Relaxed structures: W3MoSe8

One point defect at a time was put into W3MoSe8: Mo-on-Se antisite (site 2 of 4); Se vacancy (site 3 of 4). The perfect cell has 36 atoms. Its lattice was held, and the atoms relaxed.

A neutral Mo-on-Se antisite (site 2 of 4) in W3MoSe8 (P-6m2), 36-atom cell, spin-polarized, relaxed in rev-vdW-DF2 (VASP):
{"group": "P31m", "cell": {"a": 5.72, "c": 26.153}, "sites": [["Mo", "1a", 0, 0, 0.0033], ["Mo", "1a", 0, 0, 0.1733], ["Mo", "2b", "1/3", "2/3", 0.0043], ["Se", "1a", 0, 0, 0.3139], ["Se", "1a", 0, 0, 0.6872], ["Se", "1a", 0, 0, 0.8164], ["Se", "2b", "1/3", "2/3", 0.1818], ["Se", "2b", "1/3", "2/3", 0.3094], ["Se", "2b", "1/3", "2/3", 0.6872], ["Se", "2b", "1/3", "2/3", 0.8164], ["Se", "3c", 0, 0.3293, 0.0685], ["Se", "3c", 0, 0.3332, 0.5634], ["Se", "3c", 0, 0.3337, 0.4343], ["Se", "3c", 0, 0.3349, 0.9397], ["W", "1a", 0, 0, 0.4988], ["W", "2b", "1/3", "2/3", 0.4989], ["W", "3c", 0, 0.3145, 0.246], ["W", "3c", 0, 0.3332, 0.7518]]}

A neutral Se vacancy (site 3 of 4) in W3MoSe8 (P-6m2), 36-atom cell, relaxed in rev-vdW-DF2 (VASP):
{"group": "P31m", "cell": {"a": 5.72, "c": 26.153}, "sites": [["Mo", "1a", 0, 0, 0], ["Mo", "2b", "1/3", "2/3", 0.9999], ["Se", "1a", 0, 0, 0.1841], ["Se", "1a", 0, 0, 0.6855], ["Se", "1a", 0, 0, 0.8145], ["Se", "2b", "1/3", "2/3", 0.1877], ["Se", "2b", "1/3", "2/3", 0.3146], ["Se", "2b", "1/3", "2/3", 0.6855], ["Se", "2b", "1/3", "2/3", 0.8145], ["Se", "3c", 0, 0.3327, 0.4349], ["Se", "3c", 0, 0.3333, 0.9358], ["Se", "3c", 0, 0.3335, 0.0641], ["Se", "3c", 0, 0.3335, 0.5639], ["W", "1a", 0, 0, 0.4995], ["W", "2b", "1/3", "2/3", 0.4993], ["W", "3c", 0, 0.3177, 0.2507], ["W", "3c", 0, 0.3333, 0.75]]}
